Relaxed structures: EuGeN2

Biaxial strain was applied to EuGeN2 in the (0001) plane. Positive strain is tensile. Indices refer to the conventional cell of the ordered crystal (P3m1). The atoms and the rest of the lattice relaxed, so that the only stress is the imposed one.

EuGeN2 (P3m1), spin-polarized, relaxed in PBEsol (VASP):
{"group": "P3m1", "cell": {"a": 3.473, "c": 5.881}, "sites": [["Eu", "1c", "2/3", "1/3", 0.9963], ["Ge", "1a", 0, 0, 0.5134], ["N", "1a", 0, 0, 0.8209], ["N", "1c", "2/3", "1/3", 0.4195]]}

EuGeN2 (P3m1), -2% biaxial strain in the (0001) plane, spin-polarized, relaxed in PBEsol (VASP):
{"group": "P3m1", "cell": {"a": 3.403, "c": 6.003}, "sites": [["Eu", "1c", "2/3", "1/3", 0.9994], ["Ge", "1a", 0, 0, 0.516], ["N", "1a", 0, 0, 0.8167], ["N", "1c", "2/3", "1/3", 0.4179]]}

EuGeN2 (P3m1), -1% biaxial strain in the (0001) plane, spin-polarized, relaxed in PBEsol (VASP):
{"group": "P3m1", "cell": {"a": 3.438, "c": 5.942}, "sites": [["Eu", "1c", "2/3", "1/3", 0.998], ["Ge", "1a", 0, 0, 0.5146], ["N", "1a", 0, 0, 0.8188], ["N", "1c", "2/3", "1/3", 0.4186]]}

EuGeN2 (P3m1), +1% biaxial strain in the (0001) plane, spin-polarized, relaxed in PBEsol (VASP):
{"group": "P3m1", "cell": {"a": 3.508, "c": 5.82}, "sites": [["Eu", "1c", "2/3", "1/3", 0.9944], ["Ge", "1a", 0, 0, 0.5121], ["N", "1a", 0, 0, 0.8231], ["N", "1c", "2/3", "1/3", 0.4204]]}

EuGeN2 (P3m1), +2% biaxial strain in the (0001) plane, spin-polarized, relaxed in PBEsol (VASP):
{"group": "P3m1", "cell": {"a": 3.542, "c": 5.754}, "sites": [["Eu", "1c", "2/3", "1/3", 0.9923], ["Ge", "1a", 0, 0, 0.5107], ["N", "1a", 0, 0, 0.8254], ["N", "1c", "2/3", "1/3", 0.4216]]}

EuGeN2 (P3m1), +2% biaxial strain in the (0001) plane, other dimensions held, spin-polarized, relaxed in PBEsol (VASP):
{"group": "P3m1", "cell": {"a": 3.542, "c": 5.881}, "sites": [["Eu", "1c", "2/3", "1/3", 0.992], ["Ge", "1a", 0, 0, 0.5143], ["N", "1a", 0, 0, 0.8234], ["N", "1c", "2/3", "1/3", 0.4203]]}
